Relaxed structures from a DFT study of interstitial Mg in As2Te3 (C2/m)

They can include metastable forms and reference structures, such as a clean host or a free molecule. Learned potentials proposed many of the starting structures, and made any amorphous part.

A periodic cell (As40MgTe60), relaxed in r2SCAN+rVV10:
101
Lattice="-14.6132 0 -0.0479 -6.4507 10.0542 -9.9761 -6.4507 -10.0542 -9.9761" pbc="T T T"
Te -14.85 -0.009 -19.663
As -17.439 0.014 -18.693
Te -20.008 -0.037 -17.165
Te -12.584 -2.009 -17.089
Te -12.62 2.015 -17.009
Te -16.561 1.98 -16.909
Te -16.504 -2.003 -16.736
Te -23.653 0.025 -16.645
As -18.924 2.005 -15.736
As -18.863 -1.983 -15.587
As -11.527 -4.037 -15.539
As -11.408 0.096 -15.484
As -11.553 4.067 -15.537
Mg -14.378 -1.186 -15.113
As -15.226 1.16 -14.492
As -22.382 -2.027 -14.403
As -22.37 1.978 -14.421
As -15.035 -4.188 -14.281
As -14.862 3.807 -14.097
Te -10.234 -6.034 -13.358
Te -17.517 -4.008 -13.361
Te -17.384 0.133 -13.363
Te -10.21 1.994 -13.359
Te -10.196 5.998 -13.351
Te -10.201 -2.013 -13.325
Te -17.379 3.977 -13.281
Te -21.318 -4.058 -12.91
Te -21.282 -0.012 -12.906
Te -21.292 4 -12.89
Te -14.033 -6.193 -12.839
Te -13.946 6.143 -12.787
Te -13.89 -2.318 -12.695
Te -13.783 2.067 -12.383
As -16.519 -2.012 -11.476
As -9.331 -8.077 -11.437
As -16.663 -6.06 -11.395
As -9.289 -4.054 -11.406
As -9.273 -0.046 -11.379
As -9.253 4.018 -11.372
As -16.542 5.976 -11.44
As -9.337 8.011 -11.418
As -16.564 2.001 -11.276
Te -11.912 -8.056 -10.438
Te -19.13 -1.995 -10.387
Te -11.887 7.942 -10.403
Te -19.195 -6.056 -10.336
Te -11.853 -4.004 -10.35
Te -11.811 -0.051 -10.285
Te -19.116 2.021 -10.305
Te -11.828 4.002 -10.312
Te -19.106 6.019 -10.328
Te -15.69 -8.054 -9.711
Te -8.375 -6.072 -9.687
Te -15.692 -4.052 -9.673
Te -8.313 -2.049 -9.664
Te -8.312 1.991 -9.653
Te -8.342 6.023 -9.66
Te -15.614 8.077 -9.695
Te -15.626 -0.053 -9.618
Te -15.624 4.063 -9.579
As -10.964 -5.994 -8.691
As -18.072 8.046 -8.66
As -18.214 -8.023 -8.599
As -18.228 -3.999 -8.622
As -18.189 -0.038 -8.619
As -10.86 1.988 -8.58
As -18.173 4.045 -8.571
As -10.917 5.985 -8.645
As -10.84 -2.074 -8.548
Te -13.545 -6.019 -7.215
Te -6.216 -4.021 -7.088
Te -13.468 -2.058 -7.132
Te -6.189 -0.002 -7.104
Te -13.472 1.993 -7.135
Te -6.177 4.017 -7.069
Te -13.493 6.055 -7.108
Te -17.299 -6.019 -6.684
Te -9.976 -4.147 -6.663
Te -17.292 -2.048 -6.686
Te -9.961 -0.042 -6.648
Te -17.263 1.985 -6.638
Te -9.971 4.023 -6.645
Te -17.26 6.038 -6.635
As -12.412 -4.062 -5.651
As -5.115 -2.009 -5.605
As -12.39 -0.03 -5.619
As -5.096 1.998 -5.588
As -12.4 4.018 -5.627
As -15.97 3.99 -4.478
As -15.913 -4.049 -4.424
As -8.626 -2.071 -4.397
As -15.945 -0.038 -4.438
As -8.685 1.933 -4.422
Te -11.083 -2.074 -3.399
Te -3.774 -0.044 -3.379
Te -11.129 1.977 -3.392
Te -14.861 -2.035 -2.905
Te -7.589 -0.041 -2.924
Te -14.902 1.984 -2.934
As -10.201 -0.022 -1.48
Te -12.706 -0.028 -0.356

A periodic cell (As20MgTe30), relaxed in r2SCAN+rVV10:
51
Lattice="-0.8559 0 9.9521 7.3066 -10.0542 0.0239 7.3066 10.0542 0.0239" pbc="T T T"
Te 5.394 -1.869 0.238
Te 5.496 -5.958 0.32
Te 12.783 -0.055 0.369
Te 5.363 2.051 0.424
Te 5.377 6.014 0.452
As 10.238 4.045 1.22
As 2.903 -1.904 1.31
As 2.845 2.086 1.418
As 10.037 -4.001 1.477
As 10.284 -0.042 1.477
Te 7.39 -3.375 2.526
Te 7.402 -8.332 2.609
Te 7.523 4.006 2.71
Te 7.498 7.862 2.682
Te 7.621 0.11 2.908
Mg 5.893 -5.71 3.225
Te 3.721 -3.836 3.402
Te 11.035 -2.007 3.437
Te 3.604 0.046 3.355
Te 11.13 2.037 3.434
Te 3.285 4.073 3.441
As 1.103 -0.203 4.114
As 8.532 5.911 4.215
As 8.214 -6.614 4.344
As 8.632 2.177 4.284
As 8.559 -1.906 4.362
As 5.271 -1.893 5.658
As 12.674 -0.026 5.722
As 5.288 2.123 5.79
As 5.385 6.023 5.786
As 5.24 -5.989 5.911
Te 10.189 -3.999 6.595
Te 2.793 -1.903 6.567
Te 10.214 -0.004 6.646
Te 2.802 2.079 6.59
Te 10.053 4.064 6.635
Te 6.352 -8.078 7.209
Te 6.311 -3.873 7.185
Te 6.28 0.067 7.194
Te 6.397 8.033 7.218
Te 6.317 4.068 7.349
As 3.614 -3.812 8.449
As 3.563 0.128 8.488
As 10.95 -2.093 8.57
As 11.012 1.863 8.576
As 3.599 4.075 8.647
Te 1.053 0.074 9.517
Te 8.345 -5.946 9.644
Te 8.48 -1.903 9.562
Te 8.488 2.005 9.63
Te 8.445 6.066 9.592

A periodic cell (As40MgTe60), relaxed in r2SCAN+rVV10:
101
Lattice="-14.6132 0 -0.0479 -6.4507 10.0542 -9.9761 -6.4507 -10.0542 -9.9761" pbc="T T T"
Te -14.791 -0.014 -19.617
As -17.334 0.003 -18.541
Te -12.638 -2.005 -17.07
Te -12.605 2.011 -17.059
Te -19.902 0.109 -17.021
Te -23.71 0.004 -16.658
Te -16.454 -2.026 -16.598
Te -16.356 1.989 -16.61
As -11.585 -4.046 -15.583
As -18.913 -1.937 -15.591
As -11.518 0.002 -15.551
As -11.528 4.027 -15.557
As -18.781 2.069 -15.536
As -15.106 -4.058 -14.372
As -22.394 -1.999 -14.365
As -15.075 -0.059 -14.39
As -22.385 2.011 -14.351
As -15.045 3.985 -14.324
Te -10.241 -6.025 -13.306
Te -17.54 -4.058 -13.347
Te -10.212 -2.006 -13.292
Te -17.498 -0.017 -13.315
Te -10.228 2 -13.327
Te -17.471 3.992 -13.318
Te -10.189 6.029 -13.32
Te -14.018 -6.049 -12.855
Te -14.013 -2.079 -12.877
Te -21.279 -3.98 -12.803
Te -21.308 0.013 -12.848
Te -13.978 1.926 -12.849
Te -21.31 4.005 -12.822
Te -13.961 6.025 -12.821
As -9.3 -8.088 -11.353
As -16.619 -6.048 -11.425
As -16.622 -2.116 -11.428
As -9.344 -0.023 -11.382
As -16.577 1.865 -11.419
As -16.598 6.16 -11.432
As -9.303 8.018 -11.384
As -9.299 -4.026 -11.342
As -9.328 4.037 -11.323
Te -19.143 6.041 -10.364
Te -11.824 8.104 -10.415
Te -11.824 -8.037 -10.296
Te -19.153 -6.018 -10.317
Te -11.829 -4.053 -10.283
Te -19.149 -2.027 -10.322
Te -11.858 -0.069 -10.307
Te -19.12 1.996 -10.323
Te -11.894 4.005 -10.302
Te -15.671 8.128 -9.767
Te -15.632 -8.051 -9.687
Te -15.636 -4.071 -9.692
Te -8.336 -2.013 -9.654
Te -15.628 -0.085 -9.694
Te -8.316 -6.041 -9.643
Te -8.382 2.022 -9.601
Te -15.613 4.005 -9.641
Te -8.406 6.016 -9.6
As -18.193 4.034 -8.687
As -18.201 8.134 -8.682
As -18.179 -8.012 -8.589
As -10.844 -6.041 -8.559
As -18.18 -4.038 -8.591
As -10.866 -2.038 -8.566
As -18.155 -0.036 -8.6
As -11.036 6.046 -8.57
As -10.893 2 -8.542
Te -13.661 6.647 -7.483
Te -13.444 -6.064 -7.097
Te -6.149 -4.003 -7.086
Te -13.445 -2.171 -7.097
Te -6.153 0.014 -7.084
Te -13.522 1.673 -7.102
Te -6.21 4.023 -7.102
Mg -15.001 4.286 -6.801
Te -17.26 -6.04 -6.67
Te -17.266 1.987 -6.653
Te -17.302 6.14 -6.673
Te -9.905 -4.064 -6.623
Te -17.241 -2.021 -6.648
Te -9.957 -0.054 -6.627
Te -10.288 4.041 -6.618
As -12.329 -4.13 -5.565
As -5.067 -1.992 -5.574
As -12.362 -0.295 -5.554
As -5.093 2.049 -5.586
As -12.67 3.567 -5.562
As -15.934 -0.013 -4.451
As -15.899 -4.042 -4.381
As -8.577 -2.033 -4.375
As -8.667 2.011 -4.389
As -15.909 4.034 -4.209
Te -11.037 -2.057 -3.371
Te -11.109 1.98 -3.373
Te -3.733 -0.006 -3.344
Te -14.806 -2.014 -2.938
Te -7.554 0.013 -2.89
Te -14.825 1.976 -2.865
As -10.183 0.103 -1.491
Te -12.727 0.071 -0.403

A periodic cell (As20MgTe30, charge +2), relaxed in HSE06:
51
Lattice="-0.8559 0 9.9521 7.3066 -10.0542 0.0239 7.3066 10.0542 0.0239" pbc="T T T"
Mg 7.311 -4.021 0.029
Te 5.383 2.006 0.337
Te 5.425 6.033 0.345
Te 5.332 -6.095 0.394
Te 5.333 -1.943 0.394
Te 12.688 0.007 0.363
As 10.193 0.046 1.435
As 2.89 1.961 1.412
As 10.34 -4.025 1.517
As 2.818 -2.024 1.458
As 10.125 4.035 1.485
Te 7.482 -8.028 2.712
Te 7.479 -0.014 2.706
Te 7.461 4.016 2.714
Te 7.461 8.05 2.715
Te 7.42 -4.022 2.928
Te 3.571 -4.021 3.405
Te 10.981 -2.012 3.384
Te 3.586 -0.014 3.405
Te 10.892 2.025 3.428
Te 3.677 4.021 3.361
As 8.532 -6.093 4.229
As 8.529 -1.951 4.226
As 1.113 0.019 4.177
As 8.417 1.99 4.197
As 8.41 6.033 4.22
As 5.228 -6.091 5.774
As 5.23 -1.95 5.778
As 12.647 0.02 5.825
As 5.343 1.989 5.805
As 5.347 6.033 5.781
Te 10.186 -4.02 6.596
Te 2.778 -2.01 6.615
Te 10.173 -0.012 6.596
Te 2.868 2.027 6.571
Te 10.083 4.022 6.64
Te 6.337 -4.022 7.079
Te 6.277 -8.029 7.291
Te 6.28 -0.015 7.297
Te 6.297 4.015 7.287
Te 6.298 8.05 7.286
As 3.42 -4.028 8.487
As 10.941 -2.023 8.544
As 3.631 4.033 8.516
As 3.565 0.044 8.566
As 10.867 1.961 8.588
Te 8.424 -6.102 9.605
Te 8.424 -1.944 9.606
Te 1.071 0.004 9.638
Te 8.374 2.004 9.665
Te 8.332 6.032 9.657

A periodic cell (As20MgTe30), relaxed in HSE06:
51
Lattice="-0.8559 0 9.9521 7.3066 -10.0542 0.0239 7.3066 10.0542 0.0239" pbc="T T T"
Te 5.322 -6.012 0.116
Te 5.335 -1.949 0.367
Te 12.597 -0.022 0.414
Te 5.351 2.058 0.361
Te 5.361 6.002 0.387
As 10.127 4.044 1.112
As 2.738 -1.914 1.373
As 9.936 -0.064 1.413
As 10.192 -4.031 1.514
As 2.878 2.072 1.46
Te 7.487 -0.042 2.815
Te 7.584 -8.081 2.934
Te 7.575 -4.034 2.874
Te 7.593 8.052 2.908
Te 7.603 4.065 3.091
Te 3.777 -0.044 3.331
Te 3.872 -3.873 3.415
Te 10.987 -1.964 3.391
Te 3.735 4.028 3.357
As 5.37 -6.082 3.506
Te 11.087 1.868 3.49
As 8.508 -1.933 4.274
As 1.354 -0.072 4.333
As 8.618 -6.033 4.365
As 8.773 5.954 4.51
As 8.803 2.337 4.694
As 5.253 -1.888 5.769
As 12.578 -0.109 5.817
As 5.098 2.058 5.792
As 5.118 6.016 5.8
Mg 5.122 -6.035 6.072
Te 9.691 4.049 6.541
Te 2.756 -1.934 6.594
Te 10.083 -0.085 6.646
Te 9.969 -4.001 6.68
Te 2.641 2.022 6.657
Te 6.257 -8.249 7.303
Te 6.255 -3.807 7.28
Te 6.149 0.12 7.284
Te 6.057 4.031 7.314
Te 6.184 7.939 7.297
As 3.698 -3.77 8.56
As 3.52 0.085 8.621
As 10.953 1.788 8.565
As 3.46 4.063 8.572
As 10.849 -2.037 8.681
Te 8.348 1.989 9.598
Te 8.372 6.073 9.59
Te 8.316 -2.03 9.7
Te 0.995 0.027 9.69
Te 8.292 -6.022 9.766

A periodic cell (As20MgTe30, charge +2), relaxed in DD-RSH-CAM:
51
Lattice="-0.8559 0 9.9521 7.3066 -10.0542 0.0239 7.3066 10.0542 0.0239" pbc="T T T"
Mg 7.311 -4.022 0.029
Te 5.398 2.006 0.346
Te 5.332 -6.095 0.406
Te 5.333 -1.943 0.405
Te 12.702 0.007 0.373
Te 5.437 6.032 0.354
As 10.182 0.042 1.44
As 2.88 1.964 1.416
As 10.326 -4.025 1.512
As 2.795 -2.022 1.461
As 10.102 4.033 1.489
Te 7.479 -8.025 2.705
Te 7.475 -0.017 2.7
Te 7.449 4.015 2.713
Te 7.449 8.051 2.714
Te 7.418 -4.022 2.931
Te 3.576 -4.021 3.412
Te 10.987 -2.008 3.391
Te 3.593 -0.013 3.413
Te 10.898 2.025 3.437
Te 3.684 4.017 3.368
As 8.527 -1.949 4.247
As 1.107 0.022 4.188
As 8.41 1.987 4.21
As 8.405 6.033 4.235
As 8.531 -6.096 4.25
As 5.23 -6.095 5.754
As 5.232 -1.947 5.757
As 12.654 0.024 5.813
As 5.35 1.986 5.792
As 5.352 6.033 5.765
Te 10.181 -4.019 6.589
Te 2.772 -2.007 6.608
Te 10.167 -0.012 6.588
Te 2.861 2.026 6.563
Te 10.076 4.018 6.633
Te 6.339 -4.022 7.076
Te 6.28 -8.026 7.299
Te 6.284 -0.018 7.303
Te 6.309 4.015 7.288
Te 6.309 8.05 7.288
As 3.434 -4.027 8.492
As 10.963 -2.021 8.541
As 3.654 4.032 8.512
As 3.576 0.042 8.561
As 10.877 1.965 8.585
Te 8.425 -6.102 9.593
Te 8.425 -1.945 9.595
Te 1.057 0.005 9.628
Te 8.32 6.032 9.648
Te 8.359 2.004 9.656

A periodic cell (As20MgTe30), relaxed in DD-RSH-CAM:
51
Lattice="-0.8559 0 9.9521 7.3066 -10.0542 0.0239 7.3066 10.0542 0.0239" pbc="T T T"
Te 5.316 -6.011 0.141
Te 5.332 -1.956 0.365
Te 12.597 -0.01 0.41
Te 5.374 2.053 0.358
Te 5.381 6.011 0.382
As 10.093 4.042 1.141
As 2.725 -1.924 1.378
As 9.948 -0.057 1.404
As 10.186 -4.032 1.51
As 2.875 2.064 1.463
Te 7.485 -0.011 2.842
Te 7.598 -8.076 2.95
Te 7.582 -4.02 2.886
Te 7.578 8.052 2.921
Te 7.594 4.046 3.066
Te 3.792 -0.05 3.34
Te 3.869 -3.875 3.419
Te 11.002 -1.952 3.39
Te 3.759 4.03 3.357
As 5.409 -6.076 3.475
Te 11.107 1.861 3.483
As 8.522 -1.919 4.305
As 8.65 -6.024 4.396
As 1.36 -0.077 4.365
As 8.754 5.93 4.524
As 8.779 2.293 4.668
As 5.252 -1.901 5.758
As 12.58 -0.091 5.809
As 5.104 2.051 5.771
As 5.127 6.024 5.784
Mg 5.112 -6.03 6.05
Te 9.676 4.041 6.541
Te 2.742 -1.948 6.586
Te 10.07 -0.069 6.63
Te 9.97 -4 6.673
Te 2.642 2.026 6.65
Te 6.265 -8.23 7.314
Te 6.265 -3.815 7.286
Te 6.148 0.11 7.287
Te 6.055 4.028 7.314
Te 6.181 7.953 7.305
As 3.688 -3.803 8.556
As 3.526 0.066 8.616
As 10.941 1.826 8.557
As 3.473 4.057 8.581
As 10.852 -2.028 8.669
Te 8.322 1.993 9.59
Te 8.349 6.075 9.587
Te 8.302 -2.039 9.693
Te 0.985 0.034 9.684
Te 8.283 -6.021 9.766
